Ta3Fe2Ge (Fd-3m)

The starting structure is that of Ta3Ni2Si (Fd-3m), with Ni replaced by Fe, and Si replaced by Ge.

Method
VASP relaxed the atoms and the lattice in PBE, with PBE PAW potentials (Fe_pv, Ge_d, Ta_pv), a 520 eV cutoff, Gaussian smearing of 0.1 eV and 4×4×4 k-points along the computed cell's own vectors. The spins are collinear and spin–orbit coupling is left out, so no moment has an orbital part. An atom's moment is the part within a sphere round it, so the atoms' moments needn't add up to the cell's. In a test, such moments on V to Ni lay typically 0.2 to 0.4 μB from measured ordered moments. In a test, a search of spin orders like the one below ended with antiparallel spins for three in four known antiferromagnets, and with parallel ones for seven in eight ferromagnets.

Computing times, on virtual CPUs of a shared server
Method | k-points | Work | Runs | Total CPU time
PBE (VASP) | 4×4×4 | 1 cell of 24 atoms, relaxed | 4 | 3.2 h
A total includes any relaxation, mostly from another method's geometry, and further runs for band edges, spin states, other properties or references, whose cells and meshes can differ.

The PBE formation energy is against the pure elements, each relaxed by the same method, and has no fitted corrections. In a test on known compounds, such values lay typically 0.05 eV per atom from measured enthalpies, and over 0.18 in one case of ten. It doesn't show whether the crystal is stable against other compounds.

Results
Net spin moment of the 24-atom cell: PBE gives 4.08 μB
Formation energy: PBE gives −0.240 eV/atom
Volume: PBE gives 14.84 Å³ per atom

In PBE the state given has parallel spins, and no gap or one of under 0.1 eV. Its spins started with sizes of 3 μB on Fe. The crystal was first relaxed from a start with parallel spins, and two other patterns of signs were then tried at that geometry. The first state is the one given. The nearest other had antiparallel spins that cancel, and lay 7 meV per atom of Fe above it. So small a difference leaves the true order open. The relaxation kept the symmetry of the atoms and their starting spins. Any distortions of under 0.02 Å were then averaged out.

Structure
The crystal is cubic, Fd-3m (No. 227, origin choice 1), with a = 11.252 Å. These and the sites are of the conventional cell, and the computed one has 24 atoms.

Element | Site | Position | Spin moment in PBE (μB)
Fe | 32e | 0.1656, 0.1656, 0.3344 | 0.56
Ge | 16c | 0.1250, 0.1250, 0.1250 | −0.02
Ta | 48f | 0, 0, 0.3037 | −0.01